Relaxed structures: Zr2NiCu

Films of Zr2NiCu with (010) faces were cut to different thicknesses. Each has the bulk's composition, and bare surfaces. Indices refer to the conventional cell of the ordered crystal (P21/m). The in-plane lattice was held at the bulk's, and all atoms relaxed.

Zr2NiCu (P21/m), relaxed in r2SCAN+rVV10:
{"group": "P2_1/m", "cell": {"a": 5.456, "b": 4.161, "c": 6.482, "beta": 113.71}, "sites": [["Cu", "2e", 0.3763, 0.25, 0.7079], ["Ni", "2e", 0.1592, 0.75, 0.8028], ["Zr", "2e", 0.1802, 0.75, 0.4168], ["Zr", "2e", 0.2849, 0.25, 0.0836]]}

The (010) surface of Zr2NiCu (P21/m), 4.1 Å film, relaxed in r2SCAN:
8
Lattice="6.5101 -0.0152 0 -2.1845 5.0161 0 0 0 15.0708" pbc="T T F"
Cu 0.675 3.127 6.464
Zr 2.326 0.882 6.565
Zr 4.414 3.48 6.64
Ni 4.907 0.654 6.704
Zr -0.088 1.521 8.431
Ni -0.582 4.347 8.366
Zr 1.999 4.119 8.506
Cu 3.651 1.874 8.607

The (010) surface of Zr2NiCu (P21/m), 4.1 Å film, relaxed in PBEsol:
8
Lattice="6.4768 0.0007 0 -2.1613 4.9445 0 0 0 15.0708" pbc="T T F"
Cu 0.669 3.112 6.451
Zr 2.303 0.915 6.585
Zr 4.399 3.447 6.645
Ni 4.877 0.652 6.696
Zr -0.084 1.498 8.425
Ni -0.562 4.294 8.374
Zr 2.012 4.03 8.486
Cu 3.647 1.833 8.619

The (010) surface of Zr2NiCu (P21/m), 4.1 Å film, relaxed in r2SCAN+rVV10:
8
Lattice="6.4826 -0.0196 0 -2.1787 5.0019 0 0 0 15.0708" pbc="T T F"
Cu 0.676 3.119 6.467
Zr 2.314 0.877 6.558
Zr 4.39 3.464 6.633
Ni 4.889 0.651 6.705
Zr -0.086 1.518 8.437
Ni -0.585 4.332 8.366
Zr 1.99 4.105 8.513
Cu 3.628 1.863 8.604

The (010) surface of Zr2NiCu (P21/m), 6.2 Å film, relaxed in r2SCAN:
12
Lattice="6.5101 -0.0152 0 -2.1845 5.0161 0 0 0 17.1415" pbc="T T F"
Zr 2.343 0.825 6.377
Cu 0.567 3.093 6.467
Ni 4.914 0.814 6.69
Zr 4.401 3.582 6.771
Zr -0.048 1.477 8.571
Cu 3.441 1.713 8.571
Zr 2.011 4.114 8.571
Ni -0.441 4.482 8.571
Zr 4.401 3.582 10.371
Ni 4.914 0.814 10.451
Cu 0.567 3.093 10.675
Zr 2.343 0.825 10.765

The (010) surface of Zr2NiCu (P21/m), 6.2 Å film, relaxed in PBEsol:
12
Lattice="6.4768 0.0007 0 -2.1613 4.9445 0 0 0 17.1415" pbc="T T F"
Zr 2.328 0.83 6.394
Cu 0.564 3.046 6.481
Ni 4.893 0.82 6.69
Zr 4.379 3.554 6.785
Zr -0.041 1.451 8.571
Cu 3.439 1.691 8.571
Zr 2.023 4.051 8.571
Ni -0.416 4.415 8.571
Zr 4.379 3.554 10.357
Ni 4.893 0.82 10.452
Zr 2.328 0.83 10.748
Cu 0.564 3.046 10.661

The (010) surface of Zr2NiCu (P21/m), 6.2 Å film, relaxed in r2SCAN+rVV10:
12
Lattice="6.4826 -0.0196 0 -2.1787 5.0019 0 0 0 17.1415" pbc="T T F"
Zr 2.328 0.824 6.372
Cu 0.568 3.086 6.47
Ni 4.896 0.809 6.69
Zr 4.376 3.563 6.766
Zr -0.046 1.475 8.571
Cu 3.421 1.701 8.571
Zr 2.002 4.1 8.571
Ni -0.444 4.466 8.571
Zr 4.376 3.563 10.376
Ni 4.896 0.809 10.451
Cu 0.568 3.086 10.672
Zr 2.328 0.824 10.77

The (010) surface of Zr2NiCu (P21/m), 8.3 Å film, relaxed in r2SCAN+rVV10:
16
Lattice="6.4826 -0.0196 0 -2.1787 5.0019 0 0 0 19.2123" pbc="T T F"
Zr 2.341 0.798 6.427
Cu 0.533 2.994 6.452
Ni 4.965 0.802 6.68
Zr 4.415 3.52 6.743
Zr 2.036 4.036 8.44
Ni -0.446 4.415 8.539
Zr -0.086 1.466 8.641
Cu 3.549 1.673 8.589
Cu 0.755 3.31 10.623
Zr 4.39 3.516 10.571
Ni 4.75 0.567 10.673
Zr 2.268 0.946 10.772
Zr -0.111 1.463 12.469
Ni -0.661 4.181 12.533
Cu 3.771 1.988 12.76
Zr 1.963 4.184 12.785
